Computed properties of NaAgF3 (Pm-3m)

NaAgF3 was modelled from RbAgF3 (I4/mcm) by replacing Rb by Na.

We optimised the atoms and lattice with plane-wave PBEsol in VASP, keeping the symmetry. For comparison we relaxed it with the machine-learned potential SevenNet-0.

Computing times, on virtual CPUs of a shared Intel Xeon server
Method | k-points | One run
PBEsol (VASP) | 7×7×7 | 2.6 min on 2 CPUs
r2SCAN+rVV10 (VASP) | 7×7×7 | 19 min on 2 CPUs
SevenNet-0 | n/a | under 1 s on 1 CPU
One run is the wall time to compute the 10-atom cell from scratch, at fixed geometry with those k-points, plus any analysis of its bands, orbitals and charges, which differs between methods.

A machine-learned potential finds that this structure, once disturbed, distorts and gains at least 119 meV per atom. The density of states is a broadened average over interpolated bands, and can be 20% or more from the value at the Fermi level itself.

The crystal is cubic (Pm-3m). Its 10-atom cell in fractional coordinates:
a, b, c = 6.038, 6.038, 6.038 Å; α, β, γ = 120°, 120°, 89.99°
F 0.25 0.75 0
F 0.75 0.75 0.5
F 0.25 0.25 0.5
F 0.75 0.25 0
F 0.75 0.25 0.5
F 0.25 0.75 0.5
Na 0.25 0.25 0
Na 0.75 0.75 0
Ag 0.5 0 0.5
Ag 0 0.5 0.5

At 0 K, PBEsol finds it unstable, with imaginary vibration at the zone centre (down to 121i cm⁻¹).

Property | PBEsol | SevenNet-0
Formation energy (eV/atom) | −1.685 | −1.663
Volume per atom (Å³) | 15.56 | 16.42
Bulk modulus (GPa) | 70 | 54
Density of states within 0.4 eV of E_F (states/eV per atom) | 0.26 | n/a
Shear modulus (GPa) | 13 | 9
Debye temperature from elasticity (K) | 241 | 199

It has no band gap in PBEsol, and the states at the Fermi level are mainly Ag d and F p.